Monoclinic Ta4S3Se5 from first principles

The starting structure is that of TaSe2 (P6_3/mmc), with 3/8 of the Se replaced by S in one ordered arrangement.

How was it computed?
PBE+D3(BJ): plane-wave DFT (GPAW), gave the structure

Computing times, on virtual CPUs of a shared server
Method | k-points | One run
PBE+D3(BJ) (GPAW) | 5×9×3 | 2.8 min on 8 CPUs
One run is the wall time to compute the 12-atom cell from scratch, at fixed geometry with those k-points, plus any analysis of its bands, orbitals and charges, which differs between methods.

The density of states is a broadened average over interpolated bands, and can be 20% or more from the value at the Fermi level itself. The orbitals' densities at the program's own Fermi level add up to more than the PBE+D3(BJ) density of states. Two such values in three are over 10% too low, and some by half. The formation energy's elemental references include the S8 molecule. The k-mesh alone can make changes of about 3% in the density of states, so its trend here is hardly resolved.

Where are the atoms?
The crystal is monoclinic, Pm (No. 6), with a = 5.851 Å, b = 3.376 Å, c = 12.522 Å, β = 90.5°. Its sites are S 1a (0.158, 0, 0.8687), 1b (0.655, 1/2, 0.6263), 1a (0.842, 0, 0.3772); Se 1b (0.342, 1/2, 0.1207), 1a (0.155, 0, 0.6120), 1b (0.347, 1/2, 0.3878), 1a (0.840, 0, 0.1148), 1b (0.661, 1/2, 0.8866); Ta 1b (0.327, 1/2, 0.7489), 1a (0.167, 0, 0.2546), 1a (0.820, 0, 0.7479), 1b (0.686, 1/2, 0.2545).

What does the calculation predict?
Formation energy (eV/atom): PBE+D3(BJ) gives −0.950
Volume per atom (Å³): PBE+D3(BJ) gives 20.61
Density of states within 0.4 eV of E_F (states/eV per atom): PBE+D3(BJ) gives 0.62

It has no band gap in PBE+D3(BJ), and the states at the Fermi level are mainly Ta d.